Relaxed structures: C6H8N2O4

In C6H8N2O4, every N atom was replaced by P or As. Each began in the structure of C6H8N2O4, and the atoms and the lattice relaxed within its symmetry.

C6H8N2O4 (P21/c), relaxed in r2SCAN+D3(BJ) (our DFT code):
{"group": "P2_1/c", "cell": {"a": 3.54, "b": 7.03, "c": 15.578, "beta": 94.6}, "sites": [["C", "4e", 0.052, 0.5149, 0.4163], ["C", "4e", 0.0939, 0.65, 0.5502], ["C", "4e", 0.3346, 0.5469, 0.8056], ["H", "4e", 0.0923, 0.5281, 0.3485], ["H", "4e", 0.1714, 0.7287, 0.0905], ["H", "4e", 0.3115, 0.6507, 0.9197], ["H", "4e", 0.4419, 0.0765, 0.2718], ["N", "4e", 0.1454, 0.6639, 0.4666], ["O", "4e", 0.1564, 0.6754, 0.7689], ["O", "4e", 0.4204, 0.5359, 0.8891]]}

C6H8N2O4 (P21/c), relaxed in rVV10 (our DFT code):
{"group": "P2_1/c", "cell": {"a": 3.554, "b": 6.985, "c": 15.779, "beta": 94.46}, "sites": [["C", "4e", 0.0499, 0.514, 0.4166], ["C", "4e", 0.0946, 0.6526, 0.5495], ["C", "4e", 0.3366, 0.5433, 0.8038], ["H", "4e", 0.0878, 0.5266, 0.349], ["H", "4e", 0.173, 0.7239, 0.0891], ["H", "4e", 0.3082, 0.6465, 0.9185], ["H", "4e", 0.4449, 0.0814, 0.2703], ["N", "4e", 0.1442, 0.666, 0.4661], ["O", "4e", 0.1622, 0.6757, 0.7673], ["O", "4e", 0.4168, 0.5298, 0.8874]]}

C6H8N2O4 (P21/c), relaxed in vdW-DF3-opt2 (Quantum ESPRESSO):
{"group": "P2_1/c", "cell": {"a": 3.515, "b": 6.999, "c": 15.56, "beta": 94.43}, "sites": [["C", "4e", 0.0531, 0.5157, 0.4156], ["C", "4e", 0.095, 0.651, 0.551], ["C", "4e", 0.3375, 0.5428, 0.8066], ["H", "4e", 0.0937, 0.5303, 0.3467], ["H", "4e", 0.1742, 0.7256, 0.0919], ["H", "4e", 0.3076, 0.6528, 0.9223], ["H", "4e", 0.4446, 0.0842, 0.2728], ["N", "4e", 0.1472, 0.6656, 0.4667], ["O", "4e", 0.1615, 0.6739, 0.7687], ["O", "4e", 0.4199, 0.5323, 0.891]]}

C6H8N2O4 (P21/c), relaxed in r2SCAN+D4 (our DFT code):
{"group": "P2_1/c", "cell": {"a": 3.559, "b": 7.046, "c": 15.574, "beta": 94.54}, "sites": [["C", "4e", 0.0514, 0.5155, 0.4163], ["C", "4e", 0.0946, 0.649, 0.5504], ["C", "4e", 0.3355, 0.5464, 0.8061], ["H", "4e", 0.091, 0.5291, 0.3484], ["H", "4e", 0.1725, 0.7304, 0.0909], ["H", "4e", 0.3111, 0.6507, 0.9202], ["H", "4e", 0.4427, 0.077, 0.2726], ["N", "4e", 0.1455, 0.6636, 0.4668], ["O", "4e", 0.1593, 0.6746, 0.7692], ["O", "4e", 0.4192, 0.5358, 0.8897]]}

C6H8N2O4 (P21/c), relaxed in HSE06+D3(BJ) (our DFT code):
{"group": "P2_1/c", "cell": {"a": 3.672, "b": 6.887, "c": 16.228, "beta": 93.63}, "sites": [["C", "4e", 0.0258, 0.507, 0.4185], ["C", "4e", 0.1112, 0.6554, 0.5437], ["C", "4e", 0.3302, 0.5466, 0.8036], ["H", "4e", 0.0454, 0.5128, 0.3523], ["H", "4e", 0.2033, 0.7186, 0.0789], ["H", "4e", 0.2955, 0.6508, 0.9127], ["H", "4e", 0.4408, 0.0781, 0.2715], ["N", "4e", 0.1363, 0.6611, 0.4624], ["O", "4e", 0.1638, 0.6772, 0.7683], ["O", "4e", 0.4002, 0.5349, 0.8836]]}

C6H8P2O4 (P21/c), relaxed in rVV10 (our DFT code):
{"group": "P2_1/c", "cell": {"a": 3.832, "b": 7.303, "c": 16.938, "beta": 99.67}, "sites": [["C", "4e", 0.0527, 0.6424, 0.5688], ["C", "4e", 0.0632, 0.5308, 0.414], ["C", "4e", 0.3588, 0.5454, 0.7866], ["H", "4e", 0.0919, 0.7425, 0.6173], ["H", "4e", 0.1099, 0.5561, 0.3531], ["H", "4e", 0.3602, 0.5616, 0.9001], ["H", "4e", 0.4705, 0.0407, 0.2435], ["O", "4e", 0.1665, 0.6777, 0.7684], ["O", "4e", 0.4637, 0.0167, 0.3614], ["P", "4e", 0.1472, 0.7196, 0.4773]]}

C6H8P2O4 (P21/c), relaxed in vdW-DF3-opt2 (Quantum ESPRESSO):
{"group": "P2_1/c", "cell": {"a": 3.777, "b": 7.283, "c": 16.915, "beta": 100.73}, "sites": [["C", "4e", 0.0444, 0.6452, 0.5678], ["C", "4e", 0.0731, 0.5281, 0.415], ["C", "4e", 0.349, 0.5486, 0.7868], ["H", "4e", 0.0777, 0.7479, 0.6162], ["H", "4e", 0.1272, 0.5513, 0.354], ["H", "4e", 0.3551, 0.5656, 0.9007], ["H", "4e", 0.4635, 0.0367, 0.2432], ["O", "4e", 0.1466, 0.6789, 0.7683], ["O", "4e", 0.4631, 0.0128, 0.3617], ["P", "4e", 0.1496, 0.7193, 0.4772]]}

C6H8P2O4 (P21/c), relaxed in r2SCAN+D4 (our DFT code):
{"group": "P2_1/c", "cell": {"a": 3.861, "b": 7.264, "c": 16.952, "beta": 99.44}, "sites": [["C", "4e", 0.0496, 0.6453, 0.5668], ["C", "4e", 0.0669, 0.5267, 0.4148], ["C", "4e", 0.3427, 0.5453, 0.7855], ["H", "4e", 0.086, 0.7472, 0.6142], ["H", "4e", 0.1162, 0.548, 0.3542], ["H", "4e", 0.3597, 0.5624, 0.8978], ["H", "4e", 0.4498, 0.0391, 0.2416], ["O", "4e", 0.1451, 0.6739, 0.7688], ["O", "4e", 0.4598, 0.0142, 0.359], ["P", "4e", 0.1474, 0.7173, 0.4759]]}

C6H8P2O4 (P21/c), relaxed in HSE06+D3(BJ) (our DFT code):
{"group": "P2_1/c", "cell": {"a": 3.891, "b": 7.464, "c": 16.956, "beta": 98.4}, "sites": [["C", "4e", 0.0494, 0.529, 0.4138], ["C", "4e", 0.0753, 0.6364, 0.5679], ["C", "4e", 0.3745, 0.543, 0.7911], ["H", "4e", 0.0864, 0.5522, 0.3524], ["H", "4e", 0.13, 0.7325, 0.6161], ["H", "4e", 0.371, 0.568, 0.902], ["H", "4e", 0.4785, 0.0465, 0.2491], ["O", "4e", 0.1995, 0.6733, 0.7718], ["O", "4e", 0.4666, 0.0128, 0.3649], ["P", "4e", 0.1578, 0.709, 0.476]]}

C6H8As2O4 (P21/c), relaxed in rVV10 (our DFT code):
{"group": "P2_1/c", "cell": {"a": 3.256, "b": 8.027, "c": 16.839, "beta": 90.8}, "sites": [["As", "4e", 0.0055, 0.7336, 0.5146], ["C", "4e", 0.0199, 0.058, 0.9073], ["C", "4e", 0.0267, 0.6088, 0.4169], ["C", "4e", 0.4197, 0.5175, 0.2072], ["H", "4e", 0.0339, 0.1092, 0.8473], ["H", "4e", 0.0496, 0.6879, 0.3644], ["H", "4e", 0.3917, 0.5462, 0.0942], ["H", "4e", 0.4673, 0.5737, 0.7486], ["O", "4e", 0.2407, 0.6467, 0.2229], ["O", "4e", 0.4995, 0.5363, 0.8667]]}

C6H8As2O4 (P21/c), relaxed in vdW-DF3-opt2 (Quantum ESPRESSO):
{"group": "P2_1/c", "cell": {"a": 3.203, "b": 8.06, "c": 16.74, "beta": 91.58}, "sites": [["As", "4e", 0.0037, 0.7321, 0.5148], ["C", "4e", 0.0222, 0.0574, 0.9071], ["C", "4e", 0.0274, 0.6085, 0.4168], ["C", "4e", 0.4198, 0.5147, 0.2049], ["H", "4e", 0.0403, 0.1089, 0.8464], ["H", "4e", 0.0523, 0.6878, 0.3636], ["H", "4e", 0.3884, 0.5501, 0.0916], ["H", "4e", 0.4694, 0.5799, 0.7511], ["O", "4e", 0.2449, 0.6441, 0.2217], ["O", "4e", 0.4978, 0.0361, 0.6304]]}

C6H8As2O4 (P21/c), relaxed in r2SCAN+D4 (our DFT code):
{"group": "P2_1/c", "cell": {"a": 3.207, "b": 8.096, "c": 16.789, "beta": 91.08}, "sites": [["As", "4e", 0.0049, 0.7284, 0.5154], ["C", "4e", 0.0178, 0.0559, 0.908], ["C", "4e", 0.0235, 0.6083, 0.4184], ["C", "4e", 0.4165, 0.5146, 0.204], ["H", "4e", 0.0323, 0.1046, 0.8479], ["H", "4e", 0.0448, 0.6866, 0.3662], ["H", "4e", 0.3931, 0.5463, 0.0924], ["H", "4e", 0.4739, 0.577, 0.7523], ["O", "4e", 0.2399, 0.6417, 0.2202], ["O", "4e", 0.4986, 0.036, 0.6306]]}

C6H8As2O4 (P21/c), relaxed in HSE06+D3(BJ) (our DFT code):
{"group": "P2_1/c", "cell": {"a": 3.183, "b": 8.083, "c": 16.91, "beta": 90.64}, "sites": [["As", "4e", 0.0066, 0.7277, 0.5155], ["C", "4e", 0.017, 0.0552, 0.9089], ["C", "4e", 0.0248, 0.6087, 0.4192], ["C", "4e", 0.4148, 0.5183, 0.2038], ["H", "4e", 0.0291, 0.1038, 0.8491], ["H", "4e", 0.046, 0.6873, 0.3674], ["H", "4e", 0.3921, 0.5501, 0.0932], ["H", "4e", 0.4796, 0.5743, 0.7531], ["O", "4e", 0.2448, 0.6463, 0.2204], ["O", "4e", 0.4932, 0.0324, 0.6312]]}
